Relaxed structures: BAl6P6As

In BAl6P6As, every P atom was replaced by N or Sb. Each began in the structure of BAl6P6As, and the atoms and the lattice relaxed within its symmetry.

BAl6P6As (R3m), relaxed in r2SCAN:
{"group": "R3m", "cell": {"a": 3.81, "c": 65.732}, "sites": [["Al", "3a", 0, 0, 0.1447], ["Al", "3a", 0, 0, 0.4268], ["Al", "3a", 0, 0, 0.575], ["Al", "3a", 0, 0, 0.7116], ["Al", "3a", 0, 0, 0.8598], ["Al", "3a", 0, 0, 0.9964], ["As", "3a", 0, 0, 0.4639], ["B", "3a", 0, 0, 0.2871], ["P", "3a", 0, 0, 0.0324], ["P", "3a", 0, 0, 0.1806], ["P", "3a", 0, 0, 0.3171], ["P", "3a", 0, 0, 0.611], ["P", "3a", 0, 0, 0.7476], ["P", "3a", 0, 0, 0.8958]]}

BAl6P6As (R3m), relaxed in B3LYP:
{"group": "R3m", "cell": {"a": 3.84, "c": 66.14}, "sites": [["Al", "3a", 0, 0, 0.1447], ["Al", "3a", 0, 0, 0.4267], ["Al", "3a", 0, 0, 0.5749], ["Al", "3a", 0, 0, 0.7116], ["Al", "3a", 0, 0, 0.8598], ["Al", "3a", 0, 0, 0.9964], ["As", "3a", 0, 0, 0.464], ["B", "3a", 0, 0, 0.2873], ["P", "3a", 0, 0, 0.0324], ["P", "3a", 0, 0, 0.1807], ["P", "3a", 0, 0, 0.3172], ["P", "3a", 0, 0, 0.611], ["P", "3a", 0, 0, 0.7476], ["P", "3a", 0, 0, 0.8958]]}

BAl6N6As (R3m), unstable to distortion according to a learned potential, relaxed in PBEsol:
{"group": "R3m", "cell": {"a": 2.998, "c": 60.618}, "sites": [["Al", "3a", 0, 0, 0.1651], ["Al", "3a", 0, 0, 0.4099], ["Al", "3a", 0, 0, 0.5828], ["Al", "3a", 0, 0, 0.7008], ["Al", "3a", 0, 0, 0.874], ["Al", "3a", 0, 0, 0.9919], ["As", "3a", 0, 0, 0.4514], ["B", "3a", 0, 0, 0.2892], ["N", "3a", 0, 0, 0.023], ["N", "3a", 0, 0, 0.1964], ["N", "3a", 0, 0, 0.3144], ["N", "3a", 0, 0, 0.6141], ["N", "3a", 0, 0, 0.7318], ["N", "3a", 0, 0, 0.9051]]}

BAl6N6As (R3m), unstable to distortion according to a learned potential, relaxed in HSE06:
{"group": "R3m", "cell": {"a": 2.993, "c": 60.947}, "sites": [["Al", "3a", 0, 0, 0.1664], ["Al", "3a", 0, 0, 0.4089], ["Al", "3a", 0, 0, 0.5833], ["Al", "3a", 0, 0, 0.7002], ["Al", "3a", 0, 0, 0.8749], ["Al", "3a", 0, 0, 0.9917], ["As", "3a", 0, 0, 0.45], ["B", "3a", 0, 0, 0.2894], ["N", "3a", 0, 0, 0.0225], ["N", "3a", 0, 0, 0.1974], ["N", "3a", 0, 0, 0.3144], ["N", "3a", 0, 0, 0.6143], ["N", "3a", 0, 0, 0.731], ["N", "3a", 0, 0, 0.9057]]}

BAl6Sb6As (R3m), relaxed in PBEsol:
{"group": "R3m", "cell": {"a": 4.212, "c": 72.839}, "sites": [["Al", "3a", 0, 0, 0.141], ["Al", "3a", 0, 0, 0.4306], ["Al", "3a", 0, 0, 0.5739], ["Al", "3a", 0, 0, 0.7141], ["Al", "3a", 0, 0, 0.8575], ["Al", "3a", 0, 0, 0.9977], ["As", "3a", 0, 0, 0.4644], ["B", "3a", 0, 0, 0.2863], ["Sb", "3a", 0, 0, 0.0341], ["Sb", "3a", 0, 0, 0.1775], ["Sb", "3a", 0, 0, 0.3176], ["Sb", "3a", 0, 0, 0.6106], ["Sb", "3a", 0, 0, 0.7505], ["Sb", "3a", 0, 0, 0.8939]]}

BAl6Sb6As (R3m), relaxed in B3LYP:
{"group": "R3m", "cell": {"a": 4.273, "c": 73.682}, "sites": [["Al", "3a", 0, 0, 0.1411], ["Al", "3a", 0, 0, 0.4303], ["Al", "3a", 0, 0, 0.5736], ["Al", "3a", 0, 0, 0.714], ["Al", "3a", 0, 0, 0.8573], ["Al", "3a", 0, 0, 0.9978], ["As", "3a", 0, 0, 0.4641], ["B", "3a", 0, 0, 0.2869], ["Sb", "3a", 0, 0, 0.0343], ["Sb", "3a", 0, 0, 0.1776], ["Sb", "3a", 0, 0, 0.3182], ["Sb", "3a", 0, 0, 0.6103], ["Sb", "3a", 0, 0, 0.7505], ["Sb", "3a", 0, 0, 0.8939]]}

BAl6Sb6As (R3m), relaxed in HSE06:
{"group": "R3m", "cell": {"a": 4.22, "c": 72.938}, "sites": [["Al", "3a", 0, 0, 0.141], ["Al", "3a", 0, 0, 0.4305], ["Al", "3a", 0, 0, 0.5738], ["Al", "3a", 0, 0, 0.7141], ["Al", "3a", 0, 0, 0.8574], ["Al", "3a", 0, 0, 0.9978], ["As", "3a", 0, 0, 0.4643], ["B", "3a", 0, 0, 0.2866], ["Sb", "3a", 0, 0, 0.0342], ["Sb", "3a", 0, 0, 0.1776], ["Sb", "3a", 0, 0, 0.3179], ["Sb", "3a", 0, 0, 0.6105], ["Sb", "3a", 0, 0, 0.7505], ["Sb", "3a", 0, 0, 0.8939]]}
